Computed properties of Ti5Ru3 (P4/mmm)

This crystal was derived from Ti5Ir3 (P4/mmm) by replacing Ir by Ru.

The geometry is from r2SCAN (our DFT code, 500 eV cutoff) under symmetry constraints. Values from the hybrid HSE06 (our DFT code), PBEsol (our DFT code) and the machine-learned potential MACE-MPA-0 follow a separate relaxation.

Computing times, on virtual CPUs of a shared Intel Xeon server
Method | k-points | One run
r2SCAN (our DFT code) | 12×12×3 | 72 s on 1 CPU
PBEsol (our DFT code) | 12×12×3 | 60 s on 1 CPU
SCAN+rVV10 (VASP) | 12×12×3 | not given
r2SCAN+rVV10 (our DFT code) | 12×12×3 | 64 s on 1 CPU
HSE06 (our DFT code) | 10×10×3 | 66 s on 6 CPUs
HISS (our DFT code) | 10×10×3 | 56 s on 6 CPUs
MACE-MPA-0 | n/a | under 1 s on 1 CPU
One run is the wall time to compute the 8-atom cell from scratch, at fixed geometry with those k-points, plus any analysis of its bands, orbitals and charges, which differs between methods.

The resistivity is only the part that phonons cause in a perfect, ordered crystal, by the Boltzmann equation with harmonic phonons and no thermal expansion. In tests, half of 74 compounds measured 1.1 to 2 times r2SCAN's value, or 1.2 to 2.1 times PBEsol's, in part from their defects. A quarter measured more, carbides often several times as much, and a few about a third less than was computed. The mean over directions is the inverse of the mean conductivity, and is near a polycrystal's value. HSE06 tends to make a metal's bands too wide and its moments too large, so a GGA is often nearer to measurement. The density of states is a broadened average over interpolated bands, and can be 20% or more from the value at the Fermi level itself.

Tetragonal, P4/mmm (No. 123), with a = 3.071 Å, c = 12.674 Å
Ti 1a (0, 0, 0), 2g (0, 0, 0.2394), 2h (1/2, 1/2, 0.3809)
Ru 1b (0, 0, 1/2), 2h (1/2, 1/2, 0.1215)

Property | r2SCAN | HSE06 | PBEsol | MACE-MPA-0
Formation energy (eV/atom) | −0.649 | −0.748 | −0.592 | −0.596
Volume per atom (Å³) | 14.94 | 14.80 | 14.59 | 14.97
Resistivity from phonons at 300 K (mean over directions), in μΩ cm | 20.0 | n/a | 16.5 | n/a
Bulk modulus (GPa) | n/a | n/a | 192 | 189
Density of states at E_F (states/eV per atom) | 0.68 | 0.50 | 0.70 | n/a
Shear modulus (GPa) | n/a | n/a | 97 | 83
Debye temperature from elasticity (K) | n/a | n/a | 482 | 449

It has no band gap in r2SCAN, and the states at the Fermi level are mainly Ti d. It has none in HSE06 or HISS either.

At 0 K, r2SCAN finds no imaginary vibration in a supercell of 256 atoms.